Relaxed structures: RuPtO4

Hydrostatic pressure was applied to RuPtO4. The atoms and the lattice relaxed at each pressure.

RuPtO4 (Cmmm), relaxed in r2SCAN (our DFT code):
{"group": "Cmmm", "cell": {"a": 6.383, "b": 6.392, "c": 3.134}, "sites": [["O", "4h", 0.1957, 0, 0.5], ["O", "4i", 0, 0.3108, 0], ["Pt", "2a", 0, 0, 0], ["Ru", "2c", 0, 0.5, 0.5]]}

RuPtO4 (Cmmm), relaxed in optPBE-vdW (VASP):
{"group": "Cmmm", "cell": {"a": 6.455, "b": 6.462, "c": 3.188}, "sites": [["O", "4h", 0.1975, 0, 0.5], ["O", "4i", 0, 0.3121, 0], ["Pt", "2a", 0, 0, 0], ["Ru", "2c", 0, 0.5, 0.5]]}

RuPtO4 (Cmmm), relaxed in HSE06 (our DFT code):
{"group": "Cmmm", "cell": {"a": 6.273, "b": 6.431, "c": 3.114}, "sites": [["O", "4h", 0.1976, 0, 0.5], ["O", "4i", 0, 0.3078, 0], ["Pt", "2a", 0, 0, 0], ["Ru", "2c", 0, 0.5, 0.5]]}

RuPtO4 (Cmmm), relaxed in HSE12s+SOC (our DFT code):
{"group": "Cmmm", "cell": {"a": 6.322, "b": 6.368, "c": 3.096}, "sites": [["O", "4h", 0.1956, 0, 0.5], ["O", "4i", 0, 0.309, 0], ["Pt", "2a", 0, 0, 0], ["Ru", "2c", 0, 0.5, 0.5]]}

RuPtO4 (Cmmm), relaxed in WC (SIESTA):
{"group": "Cmmm", "cell": {"a": 6.354, "b": 6.361, "c": 3.155}, "sites": [["O", "4g", 0.1881, 0.5, 0], ["O", "4j", 0, 0.1964, 0.5], ["Pt", "2a", 0, 0, 0], ["Ru", "2c", 0, 0.5, 0.5]]}

RuPtO4 (Cmmm), at 2 GPa, relaxed in r2SCAN (our DFT code):
{"group": "Cmmm", "cell": {"a": 6.364, "b": 6.373, "c": 3.129}, "sites": [["O", "4h", 0.1956, 0, 0.5], ["O", "4i", 0, 0.3107, 0], ["Pt", "2a", 0, 0, 0], ["Ru", "2c", 0, 0.5, 0.5]]}

RuPtO4 (Cmmm), at 2 GPa, relaxed in PBEsol (our DFT code):
{"group": "Cmmm", "cell": {"a": 6.34, "b": 6.345, "c": 3.125}, "sites": [["O", "4h", 0.1962, 0, 0.5], ["O", "4i", 0, 0.3115, 0], ["Pt", "2a", 0, 0, 0], ["Ru", "2c", 0, 0.5, 0.5]]}

RuPtO4 (Cmmm), at 2 GPa, relaxed in optPBE-vdW (VASP):
{"group": "Cmmm", "cell": {"a": 6.433, "b": 6.44, "c": 3.182}, "sites": [["O", "4h", 0.1973, 0, 0.5], ["O", "4i", 0, 0.312, 0], ["Pt", "2a", 0, 0, 0], ["Ru", "2c", 0, 0.5, 0.5]]}

RuPtO4 (Cmmm), at 2 GPa, relaxed in HSE06 (our DFT code):
{"group": "Cmmm", "cell": {"a": 6.259, "b": 6.411, "c": 3.109}, "sites": [["O", "4h", 0.1974, 0, 0.5], ["O", "4i", 0, 0.3079, 0], ["Pt", "2a", 0, 0, 0], ["Ru", "2c", 0, 0.5, 0.5]]}

RuPtO4 (Cmmm), at 2 GPa, relaxed in HSE12s+SOC (our DFT code):
{"group": "Cmmm", "cell": {"a": 6.305, "b": 6.352, "c": 3.092}, "sites": [["O", "4h", 0.1955, 0, 0.5], ["O", "4i", 0, 0.3091, 0], ["Pt", "2a", 0, 0, 0], ["Ru", "2c", 0, 0.5, 0.5]]}

RuPtO4 (Cmmm), at 2 GPa, relaxed in WC (SIESTA):
{"group": "Cmmm", "cell": {"a": 6.335, "b": 6.341, "c": 3.15}, "sites": [["O", "4g", 0.1882, 0.5, 0], ["O", "4j", 0, 0.1962, 0.5], ["Pt", "2a", 0, 0, 0], ["Ru", "2c", 0, 0.5, 0.5]]}

RuPtO4 (Cmmm), at 4 GPa, relaxed in r2SCAN (our DFT code):
{"group": "Cmmm", "cell": {"a": 6.345, "b": 6.354, "c": 3.125}, "sites": [["O", "4h", 0.1956, 0, 0.5], ["O", "4i", 0, 0.3107, 0], ["Pt", "2a", 0, 0, 0], ["Ru", "2c", 0, 0.5, 0.5]]}

RuPtO4 (Cmmm), at 4 GPa, relaxed in PBEsol (our DFT code):
{"group": "Cmmm", "cell": {"a": 6.322, "b": 6.327, "c": 3.121}, "sites": [["O", "4h", 0.196, 0, 0.5], ["O", "4i", 0, 0.3115, 0], ["Pt", "2a", 0, 0, 0], ["Ru", "2c", 0, 0.5, 0.5]]}

RuPtO4 (Cmmm), at 4 GPa, relaxed in optPBE-vdW (VASP):
{"group": "Cmmm", "cell": {"a": 6.412, "b": 6.419, "c": 3.176}, "sites": [["O", "4h", 0.1972, 0, 0.5], ["O", "4i", 0, 0.312, 0], ["Pt", "2a", 0, 0, 0], ["Ru", "2c", 0, 0.5, 0.5]]}

RuPtO4 (Cmmm), at 4 GPa, relaxed in HSE06 (our DFT code):
{"group": "Cmmm", "cell": {"a": 6.244, "b": 6.392, "c": 3.105}, "sites": [["O", "4h", 0.1973, 0, 0.5], ["O", "4i", 0, 0.3079, 0], ["Pt", "2a", 0, 0, 0], ["Ru", "2c", 0, 0.5, 0.5]]}

RuPtO4 (Cmmm), at 4 GPa, relaxed in HSE12s+SOC (our DFT code):
{"group": "Cmmm", "cell": {"a": 6.288, "b": 6.336, "c": 3.088}, "sites": [["O", "4h", 0.1955, 0, 0.5], ["O", "4i", 0, 0.3091, 0], ["Pt", "2a", 0, 0, 0], ["Ru", "2c", 0, 0.5, 0.5]]}

RuPtO4 (Cmmm), at 4 GPa, relaxed in WC (SIESTA):
{"group": "Cmmm", "cell": {"a": 6.317, "b": 6.323, "c": 3.145}, "sites": [["O", "4g", 0.1882, 0.5, 0], ["O", "4j", 0, 0.1961, 0.5], ["Pt", "2a", 0, 0, 0], ["Ru", "2c", 0, 0.5, 0.5]]}

RuPtO4 (Cmmm), at 6 GPa, relaxed in r2SCAN (our DFT code):
{"group": "Cmmm", "cell": {"a": 6.327, "b": 6.336, "c": 3.122}, "sites": [["O", "4h", 0.1955, 0, 0.5], ["O", "4i", 0, 0.3107, 0], ["Pt", "2a", 0, 0, 0], ["Ru", "2c", 0, 0.5, 0.5]]}

RuPtO4 (Cmmm), at 6 GPa, relaxed in PBEsol (our DFT code):
{"group": "Cmmm", "cell": {"a": 6.304, "b": 6.309, "c": 3.117}, "sites": [["O", "4h", 0.1959, 0, 0.5], ["O", "4i", 0, 0.3115, 0], ["Pt", "2a", 0, 0, 0], ["Ru", "2c", 0, 0.5, 0.5]]}

RuPtO4 (Cmmm), at 6 GPa, relaxed in optPBE-vdW (VASP):
{"group": "Cmmm", "cell": {"a": 6.392, "b": 6.399, "c": 3.171}, "sites": [["O", "4h", 0.197, 0, 0.5], ["O", "4i", 0, 0.312, 0], ["Pt", "2a", 0, 0, 0], ["Ru", "2c", 0, 0.5, 0.5]]}

RuPtO4 (Cmmm), at 6 GPa, relaxed in HSE06 (our DFT code):
{"group": "Cmmm", "cell": {"a": 6.23, "b": 6.373, "c": 3.101}, "sites": [["O", "4h", 0.1971, 0, 0.5], ["O", "4i", 0, 0.308, 0], ["Pt", "2a", 0, 0, 0], ["Ru", "2c", 0, 0.5, 0.5]]}

RuPtO4 (Cmmm), at 6 GPa, relaxed in HSE12s+SOC (our DFT code):
{"group": "Cmmm", "cell": {"a": 6.271, "b": 6.32, "c": 3.084}, "sites": [["O", "4h", 0.1955, 0, 0.5], ["O", "4i", 0, 0.3091, 0], ["Pt", "2a", 0, 0, 0], ["Ru", "2c", 0, 0.5, 0.5]]}

RuPtO4 (Cmmm), at 6 GPa, relaxed in WC (SIESTA):
{"group": "Cmmm", "cell": {"a": 6.3, "b": 6.306, "c": 3.141}, "sites": [["O", "4g", 0.1882, 0.5, 0], ["O", "4j", 0, 0.1959, 0.5], ["Pt", "2a", 0, 0, 0], ["Ru", "2c", 0, 0.5, 0.5]]}
